Relaxed structures: Y2BiTe

The Te and Bi atoms of Y2BiTe were arranged in different patterns on the sites that they share. All patterns used one cell of 16 atoms with 8 of these sites, and the atoms and the lattice relaxed.

Y2BiTe (R-3m), relaxed in r2SCAN (VASP):
{"group": "R-3m", "cell": {"a": 4.425, "c": 21.575}, "sites": [["Bi", "3a", 0, 0, 0], ["Te", "3b", 0, 0, 0.5], ["Y", "6c", 0, 0, 0.2512]]}

Y2BiTe (P4/mmm), relaxed in r2SCAN (VASP):
{"group": "P4/mmm", "cell": {"a": 4.417, "c": 6.239}, "sites": [["Bi", "1c", 0.5, 0.5, 0], ["Te", "1b", 0, 0, 0.5], ["Y", "1a", 0, 0, 0], ["Y", "1d", 0.5, 0.5, 0.5]]}

Y2BiTe (P4/mmm), relaxed in PBEsol (VASP):
{"group": "P4/mmm", "cell": {"a": 4.359, "c": 6.155}, "sites": [["Bi", "1c", 0.5, 0.5, 0], ["Te", "1b", 0, 0, 0.5], ["Y", "1a", 0, 0, 0], ["Y", "1d", 0.5, 0.5, 0.5]]}

Y2BiTe (Imma), relaxed in PBEsol (VASP):
{"group": "Imma", "cell": {"a": 8.721, "b": 12.327, "c": 8.706}, "sites": [["Bi", "4a", 0, 0, 0], ["Bi", "4d", 0.25, 0.25, 0.75], ["Te", "4b", 0, 0, 0.5], ["Te", "4c", 0.25, 0.25, 0.25], ["Y", "4e", 0, 0.25, 0.5], ["Y", "4e", 0, 0.25, 0.9994], ["Y", "8g", 0.25, 0.0001, 0.75]]}

Y2BiTe (Fd-3m), relaxed in PBEsol (VASP):
{"group": "Fd-3m", "origin": 2, "cell": {"a": 12.325}, "sites": [["Bi", "16c", 0, 0, 0], ["Te", "16d", 0, 0, 0.5], ["Y", "32e", 0.0001, 0.0001, 0.2499]]}
